Relaxed structures: RbH

Films of RbH with (110) faces were cut to different thicknesses. Each has the bulk's composition, and bare surfaces. The in-plane lattice was held at the bulk's, and all atoms relaxed.

RbH (Fm-3m), relaxed in optB86b-vdW (VASP):
{"group": "Fm-3m", "cell": {"a": 5.942}, "sites": [["H", "4b", 0, 0, 0.5], ["Rb", "4a", 0, 0, 0]]}

The (110) surface of RbH (Fm-3m), 4.2 Å film, relaxed in PBEsol (Quantum ESPRESSO):
4
Lattice="4.1906 0 0 0 5.9264 0 0 0 15.0954" pbc="T T F"
Rb 2.095 2.963 6.606
H 2.095 0 6.786
H 0 2.963 8.31
Rb 0 0 8.489

The (110) surface of RbH (Fm-3m), 4.2 Å film, relaxed in optB86b-vdW (VASP):
4
Lattice="4.2017 0 0 0 5.9421 0 0 0 15.0954" pbc="T T F"
Rb 2.101 2.971 6.584
H 2.101 0 6.743
H 0 2.971 8.353
Rb 0 0 8.511

The (110) surface of RbH (Fm-3m), 4.2 Å film, relaxed in PBE+D4 (CP2K):
4
Lattice="4.2082 0 0 0 5.9513 0 0 0 15.0954" pbc="T T F"
Rb 2.104 2.976 6.576
H 2.104 0 6.782
H 0 2.976 8.313
Rb 0 0 8.519

The (110) surface of RbH (Fm-3m), 8.4 Å film, relaxed in PBEsol (Quantum ESPRESSO):
8
Lattice="4.1906 0 0 0 5.9264 0 0 0 19.2863" pbc="T T F"
Rb 2.095 2.963 6.582
H 2.095 0 6.713
H 0 2.963 8.459
Rb 0 0 8.582
Rb 2.095 2.963 10.704
H 2.095 0 10.828
H 0 2.963 12.574
Rb 0 0 12.704

The (110) surface of RbH (Fm-3m), 8.4 Å film, relaxed in optB86b-vdW (VASP):
8
Lattice="4.2017 0 0 0 5.9421 0 0 0 19.2863" pbc="T T F"
Rb 2.101 2.971 6.543
H 2.101 0 6.66
H 0 2.971 8.471
Rb 0 0 8.583
Rb 2.101 2.971 10.704
H 2.101 0 10.815
H 0 2.971 12.626
Rb 0 0 12.743

The (110) surface of RbH (Fm-3m), 8.4 Å film, relaxed in PBE+D4 (CP2K):
8
Lattice="4.2082 0 0 0 5.9513 0 0 0 19.2863" pbc="T T F"
Rb 2.104 2.976 6.537
H 2.104 0 6.685
H 0 2.976 8.447
Rb 0 0 8.576
Rb 2.104 2.976 10.71
H 2.104 0 10.839
H 0 2.976 12.602
Rb 0 0 12.749

The (110) surface of RbH (Fm-3m), 12.6 Å film, relaxed in PBEsol (Quantum ESPRESSO):
12
Lattice="4.1906 0 0 0 5.9264 0 0 0 23.4772" pbc="T T F"
Rb 2.095 2.963 6.586
H 2.095 0 6.693
H 0 2.963 8.492
Rb 0 0 8.583
Rb 2.095 2.963 10.682
H 2.095 0 10.758
H 0 2.963 12.719
Rb 0 0 12.795
Rb 2.095 2.963 14.894
H 2.095 0 14.985
H 0 2.963 16.784
Rb 0 0 16.891

The (110) surface of RbH (Fm-3m), 12.6 Å film, relaxed in optB86b-vdW (VASP):
12
Lattice="4.2017 0 0 0 5.9421 0 0 0 23.4772" pbc="T T F"
Rb 2.101 2.971 6.534
H 2.101 0 6.632
H 0 2.971 8.489
Rb 0 0 8.573
H 2.101 0 10.745
Rb 2.101 2.971 10.673
H 0 2.971 12.732
Rb 0 0 12.804
Rb 2.101 2.971 14.905
H 2.101 0 14.989
H 0 2.971 16.845
Rb 0 0 16.943

The (110) surface of RbH (Fm-3m), 12.6 Å film, relaxed in PBE+D4 (CP2K):
12
Lattice="4.2082 0 0 0 5.9513 0 0 0 23.4772" pbc="T T F"
Rb 2.104 2.976 6.529
H 2.104 0 6.653
H 0 2.976 8.467
Rb 0 0 8.567
Rb 2.104 2.976 10.675
H 2.104 0 10.751
H 0 2.976 12.726
Rb 0 0 12.802
Rb 2.104 2.976 14.911
H 2.104 0 15.01
H 0 2.976 16.824
Rb 0 0 16.949

The (110) surface of RbH (Fm-3m), 16.8 Å film, relaxed in PBEsol (Quantum ESPRESSO):
16
Lattice="4.1906 0 0 0 5.9264 0 0 0 27.6681" pbc="T T F"
Rb 2.095 2.963 6.591
H 2.095 0 6.691
H 0 2.963 8.503
Rb 0 0 8.584
H 2.095 0 10.745
Rb 2.095 2.963 10.688
Rb 0 0 12.8
H 0 2.963 12.753
H 2.095 0 14.915
Rb 2.095 2.963 14.868
H 0 2.963 16.923
Rb 0 0 16.98
Rb 2.095 2.963 19.084
H 2.095 0 19.165
H 0 2.963 20.977
Rb 0 0 21.077

The (110) surface of RbH (Fm-3m), 16.8 Å film, relaxed in optB86b-vdW (VASP):
16
Lattice="4.2017 0 0 0 5.9421 0 0 0 27.6681" pbc="T T F"
Rb 2.101 2.971 6.527
H 2.101 0 6.617
H 0 2.971 8.487
Rb 0 0 8.559
H 2.101 0 10.721
Rb 2.101 2.971 10.667
Rb 0 0 12.795
H 0 2.971 12.75
H 2.101 0 14.918
Rb 2.101 2.971 14.873
H 0 2.971 16.947
Rb 0 0 17.001
Rb 2.101 2.971 19.109
H 2.101 0 19.181
Rb 0 0 21.141
H 0 2.971 21.051

The (110) surface of RbH (Fm-3m), 16.8 Å film, relaxed in PBE+D4 (CP2K):
16
Lattice="4.2082 0 0 0 5.9513 0 0 0 27.6681" pbc="T T F"
Rb 2.104 2.976 6.526
H 2.104 0 6.644
H 0 2.976 8.472
Rb 0 0 8.56
H 2.104 0 10.729
Rb 2.104 2.976 10.673
H 0 2.976 12.747
Rb 0 0 12.796
H 2.104 0 14.921
Rb 2.104 2.976 14.872
H 0 2.976 16.939
Rb 0 0 16.995
Rb 2.104 2.976 19.108
H 2.104 0 19.196
H 0 2.976 21.024
Rb 0 0 21.142
